Relaxed structures: Cu2ZnO4

In Cu2ZnO4, one Zn atom in 4 was replaced by Ga or Cd. All runs used one cell of 28 atoms, in which the atoms and the lattice relaxed.

Cu2ZnO4 (I41/amd), spin-polarized, not the ground state, relaxed in r2SCAN:
{"group": "I4_1/amd", "origin": 2, "cell": {"a": 5.847, "c": 8.267}, "sites": [["Cu", "8c", 0, 0, 0], ["O", "16h", 0, 0.0221, 0.761], ["Zn", "4b", 0, 0.25, 0.375]]}

Cu2ZnO4 (I41/amd), spin-polarized, not the ground state, relaxed in PBEsol:
{"group": "I4_1/amd", "origin": 2, "cell": {"a": 5.85, "c": 8.268}, "sites": [["Cu", "8c", 0, 0, 0], ["O", "16h", 0, 0.0221, 0.761], ["Zn", "4b", 0, 0.25, 0.375]]}

Cu2ZnO4 (started in I41/amd), spin-polarized, not the ground state, relaxed in r2SCAN+D3(BJ):
{"group": "Fd-3m", "origin": 2, "cell": {"a": 8.241}, "sites": [["Cu", "16d", 0, 0, 0.5], ["O", "32e", 0.011, 0.011, 0.739], ["Zn", "8a", 0.125, 0.125, 0.125]]}

Cu2ZnO4 (I41/amd), spin-polarized, not the ground state, relaxed in PBE0:
{"group": "I4_1/amd", "origin": 2, "cell": {"a": 5.837, "c": 8.266}, "sites": [["Cu", "8c", 0, 0, 0], ["O", "16h", 0, 0.0237, 0.7621], ["Zn", "4b", 0, 0.25, 0.375]]}

Cu2ZnO4 (I41/amd), spin-polarized, not the ground state, relaxed in HSE06:
{"group": "I4_1/amd", "origin": 2, "cell": {"a": 5.84, "c": 8.268}, "sites": [["Cu", "8c", 0, 0, 0], ["O", "16h", 0, 0.0237, 0.7621], ["Zn", "4b", 0, 0.25, 0.375]]}

Ga substituting for Zn in Cu2ZnO4 (I41/amd), 1 in 4, spin-polarized, not the ground state, relaxed in r2SCAN:
{"group": "P-4m2", "cell": {"a": 5.849, "c": 8.26}, "sites": [["Cu", "4j", 0, 0.2495, 0.6253], ["Cu", "4k", 0.2511, 0.5, 0.8764], ["Ga", "1a", 0, 0, 0], ["O", "4j", 0, 0.2281, 0.3865], ["O", "4j", 0, 0.262, 0.8704], ["O", "4k", 0.2272, 0.5, 0.6382], ["O", "4k", 0.2714, 0.5, 0.1147], ["Zn", "1c", 0.5, 0.5, 0.5], ["Zn", "2g", 0, 0.5, 0.2524]]}

Ga substituting for Zn in Cu2ZnO4 (I41/amd), 1 in 4, spin-polarized, not the ground state, relaxed in PBEsol:
{"group": "P-4m2", "cell": {"a": 5.845, "c": 8.281}, "sites": [["Cu", "4j", 0, 0.2495, 0.6255], ["Cu", "4k", 0.2509, 0.5, 0.8764], ["Ga", "1a", 0, 0, 0], ["O", "4j", 0, 0.2276, 0.3858], ["O", "4j", 0, 0.2628, 0.87], ["O", "4k", 0.2269, 0.5, 0.6377], ["O", "4k", 0.2709, 0.5, 0.1147], ["Zn", "1c", 0.5, 0.5, 0.5], ["Zn", "2g", 0, 0.5, 0.2519]]}

Ga substituting for Zn in Cu2ZnO4 (I41/amd), 1 in 4, spin-polarized, not the ground state, relaxed in r2SCAN+D3(BJ):
{"group": "P-4m2", "cell": {"a": 5.831, "c": 8.231}, "sites": [["Cu", "4j", 0, 0.2495, 0.6253], ["Cu", "4k", 0.2511, 0.5, 0.8764], ["Ga", "1a", 0, 0, 0], ["O", "4j", 0, 0.2282, 0.3863], ["O", "4j", 0, 0.2621, 0.8703], ["O", "4k", 0.2274, 0.5, 0.638], ["O", "4k", 0.2712, 0.5, 0.1148], ["Zn", "1c", 0.5, 0.5, 0.5], ["Zn", "2g", 0, 0.5, 0.2523]]}

Cd substituting for Zn in Cu2ZnO4 (I41/amd), 1 in 4, spin-polarized, not the ground state, relaxed in r2SCAN:
{"group": "P-4m2", "cell": {"a": 5.894, "c": 8.367}, "sites": [["Cd", "1a", 0, 0, 0], ["Cu", "4j", 0, 0.2523, 0.6204], ["Cu", "4k", 0.2527, 0.5, 0.8708], ["O", "4j", 0, 0.2266, 0.3849], ["O", "4j", 0, 0.2866, 0.8513], ["O", "4k", 0.2291, 0.5, 0.6317], ["O", "4k", 0.2705, 0.5, 0.1119], ["Zn", "1c", 0.5, 0.5, 0.5], ["Zn", "2g", 0, 0.5, 0.2499]]}

Cd substituting for Zn in Cu2ZnO4 (I41/amd), 1 in 4, spin-polarized, not the ground state, relaxed in PBEsol:
{"group": "P-4m2", "cell": {"a": 5.896, "c": 8.366}, "sites": [["Cd", "1a", 0, 0, 0], ["Cu", "4j", 0, 0.2526, 0.6199], ["Cu", "4k", 0.2535, 0.5, 0.8705], ["O", "4j", 0, 0.227, 0.3854], ["O", "4j", 0, 0.2875, 0.8506], ["O", "4k", 0.2293, 0.5, 0.631], ["O", "4k", 0.2716, 0.5, 0.1128], ["Zn", "1c", 0.5, 0.5, 0.5], ["Zn", "2g", 0, 0.5, 0.2505]]}

Cd substituting for Zn in Cu2ZnO4 (I41/amd), 1 in 4, spin-polarized, not the ground state, relaxed in r2SCAN+D3(BJ):
{"group": "P-4m2", "cell": {"a": 5.876, "c": 8.337}, "sites": [["Cd", "1a", 0, 0, 0], ["Cu", "4j", 0, 0.2523, 0.6204], ["Cu", "4k", 0.2528, 0.5, 0.8708], ["O", "4j", 0, 0.2267, 0.3847], ["O", "4j", 0, 0.2865, 0.8514], ["O", "4k", 0.2292, 0.5, 0.6316], ["O", "4k", 0.2703, 0.5, 0.1119], ["Zn", "1c", 0.5, 0.5, 0.5], ["Zn", "2g", 0, 0.5, 0.2499]]}

Cd substituting for Zn in Cu2ZnO4 (I41/amd), 1 in 4, spin-polarized, not the ground state, relaxed in PBE0:
{"group": "P-4m2", "cell": {"a": 5.885, "c": 8.352}, "sites": [["Cd", "1a", 0, 0, 0], ["Cu", "4j", 0, 0.2521, 0.6209], ["Cu", "4k", 0.2524, 0.5, 0.8711], ["O", "4j", 0, 0.2248, 0.3859], ["O", "4j", 0, 0.2873, 0.8516], ["O", "4k", 0.2272, 0.5, 0.6332], ["O", "4k", 0.2723, 0.5, 0.1112], ["Zn", "1c", 0.5, 0.5, 0.5], ["Zn", "2g", 0, 0.5, 0.25]]}

Cd substituting for Zn in Cu2ZnO4 (I41/amd), 1 in 4, spin-polarized, not the ground state, relaxed in HSE06:
{"group": "P-4m2", "cell": {"a": 5.888, "c": 8.355}, "sites": [["Cd", "1a", 0, 0, 0], ["Cu", "4j", 0, 0.2521, 0.6209], ["Cu", "4k", 0.2524, 0.5, 0.8711], ["O", "4j", 0, 0.2248, 0.3859], ["O", "4j", 0, 0.2872, 0.8516], ["O", "4k", 0.2272, 0.5, 0.6331], ["O", "4k", 0.2723, 0.5, 0.1112], ["Zn", "1c", 0.5, 0.5, 0.5], ["Zn", "2g", 0, 0.5, 0.25]]}
